Relaxed structures: TiRhCo2

In TiRhCo2, one Rh atom in 8 was replaced by Fe, Ir or Au. All runs used one cell of 32 atoms, in which the atoms and the lattice relaxed.

TiRhCo2 (P4/mmm), relaxed in r2SCAN:
{"group": "P4/mmm", "cell": {"a": 3.635, "c": 3.664}, "sites": [["Co", "2e", 0, 0.5, 0.5], ["Rh", "1c", 0.5, 0.5, 0], ["Ti", "1a", 0, 0, 0]]}

TiRhCo2 (P4/mmm), relaxed in r2SCAN+rVV10:
{"group": "P4/mmm", "cell": {"a": 3.625, "c": 3.652}, "sites": [["Co", "2e", 0, 0.5, 0.5], ["Rh", "1c", 0.5, 0.5, 0], ["Ti", "1a", 0, 0, 0]]}

Fe substituting for Rh in TiRhCo2 (P4/mmm), 1 in 8, spin-polarized, relaxed in r2SCAN (doubtful: the cells may be in different spin or electronic states, so their differences needn't come from the stated change):
{"group": "I4/mmm", "cell": {"a": 10.189, "c": 7.752}, "sites": [["Co", "16k", 0.1254, 0.3746, 0.25], ["Co", "16m", 0.1233, 0.1233, 0.2457], ["Fe", "2a", 0, 0, 0], ["Rh", "2b", 0, 0, 0.5], ["Rh", "4c", 0, 0.5, 0], ["Rh", "8h", 0.2493, 0.2493, 0.5], ["Ti", "8i", 0, 0.2499, 0], ["Ti", "8j", 0, 0.2495, 0.5]]}

Fe substituting for Rh in TiRhCo2 (P4/mmm), 1 in 8, spin-polarized, relaxed in PBEsol:
{"group": "I4/mmm", "cell": {"a": 10.244, "c": 7.229}, "sites": [["Co", "16k", 0.1251, 0.3749, 0.25], ["Co", "16m", 0.123, 0.123, 0.244], ["Fe", "2a", 0, 0, 0], ["Rh", "2b", 0, 0, 0.5], ["Rh", "4c", 0, 0.5, 0], ["Rh", "8h", 0.2491, 0.2491, 0.5], ["Ti", "8i", 0, 0.2499, 0], ["Ti", "8j", 0, 0.2493, 0.5]]}

Fe substituting for Rh in TiRhCo2 (P4/mmm), 1 in 8, spin-polarized, relaxed in r2SCAN+rVV10 (doubtful: the cells may be in different spin or electronic states, so their differences needn't come from the stated change):
{"group": "I4/mmm", "cell": {"a": 10.161, "c": 7.716}, "sites": [["Co", "16k", 0.1254, 0.3746, 0.25], ["Co", "16m", 0.1234, 0.1234, 0.2457], ["Fe", "2a", 0, 0, 0], ["Rh", "2b", 0, 0, 0.5], ["Rh", "4c", 0, 0.5, 0], ["Rh", "8h", 0.2493, 0.2493, 0.5], ["Ti", "8i", 0, 0.2497, 0], ["Ti", "8j", 0, 0.2495, 0.5]]}

Ir substituting for Rh in TiRhCo2 (P4/mmm), 1 in 8, relaxed in r2SCAN:
{"group": "I4/mmm", "cell": {"a": 10.29, "c": 7.326}, "sites": [["Co", "16k", 0.1251, 0.3749, 0.25], ["Co", "16m", 0.125, 0.125, 0.2491], ["Ir", "2a", 0, 0, 0], ["Rh", "2b", 0, 0, 0.5], ["Rh", "4c", 0, 0.5, 0], ["Rh", "8h", 0.2496, 0.2496, 0.5], ["Ti", "8i", 0, 0.2511, 0], ["Ti", "8j", 0, 0.2499, 0.5]]}

Ir substituting for Rh in TiRhCo2 (P4/mmm), 1 in 8, relaxed in PBEsol:
{"group": "I4/mmm", "cell": {"a": 10.264, "c": 7.264}, "sites": [["Co", "16k", 0.1251, 0.3749, 0.25], ["Co", "16m", 0.125, 0.125, 0.2488], ["Ir", "2a", 0, 0, 0], ["Rh", "2b", 0, 0, 0.5], ["Rh", "4c", 0, 0.5, 0], ["Rh", "8h", 0.2496, 0.2496, 0.5], ["Ti", "8i", 0, 0.2513, 0], ["Ti", "8j", 0, 0.2498, 0.5]]}

Ir substituting for Rh in TiRhCo2 (P4/mmm), 1 in 8, relaxed in r2SCAN+rVV10:
{"group": "I4/mmm", "cell": {"a": 10.264, "c": 7.3}, "sites": [["Co", "16k", 0.1251, 0.3749, 0.25], ["Co", "16m", 0.125, 0.125, 0.2491], ["Ir", "2a", 0, 0, 0], ["Rh", "2b", 0, 0, 0.5], ["Rh", "4c", 0, 0.5, 0], ["Rh", "8h", 0.2496, 0.2496, 0.5], ["Ti", "8i", 0, 0.2511, 0], ["Ti", "8j", 0, 0.2499, 0.5]]}

Au substituting for Rh in TiRhCo2 (P4/mmm), 1 in 8, relaxed in r2SCAN:
{"group": "I4/mmm", "cell": {"a": 10.336, "c": 7.308}, "sites": [["Au", "2a", 0, 0, 0], ["Co", "16k", 0.125, 0.375, 0.25], ["Co", "16m", 0.1259, 0.1259, 0.2509], ["Rh", "2b", 0, 0, 0.5], ["Rh", "4c", 0, 0.5, 0], ["Rh", "8h", 0.2493, 0.2493, 0.5], ["Ti", "8i", 0, 0.2565, 0], ["Ti", "8j", 0, 0.2499, 0.5]]}

Au substituting for Rh in TiRhCo2 (P4/mmm), 1 in 8, relaxed in PBEsol:
{"group": "I4/mmm", "cell": {"a": 10.304, "c": 7.251}, "sites": [["Au", "2a", 0, 0, 0], ["Co", "16k", 0.125, 0.375, 0.25], ["Co", "16m", 0.126, 0.126, 0.2514], ["Rh", "2b", 0, 0, 0.5], ["Rh", "4c", 0, 0.5, 0], ["Rh", "8h", 0.2496, 0.2496, 0.5], ["Ti", "8i", 0, 0.2561, 0], ["Ti", "8j", 0, 0.25, 0.5]]}

Au substituting for Rh in TiRhCo2 (P4/mmm), 1 in 8, relaxed in r2SCAN+rVV10:
{"group": "I4/mmm", "cell": {"a": 10.308, "c": 7.284}, "sites": [["Au", "2a", 0, 0, 0], ["Co", "16k", 0.125, 0.375, 0.25], ["Co", "16m", 0.1259, 0.1259, 0.2508], ["Rh", "2b", 0, 0, 0.5], ["Rh", "4c", 0, 0.5, 0], ["Rh", "8h", 0.2493, 0.2493, 0.5], ["Ti", "8i", 0, 0.2563, 0], ["Ti", "8j", 0, 0.2499, 0.5]]}
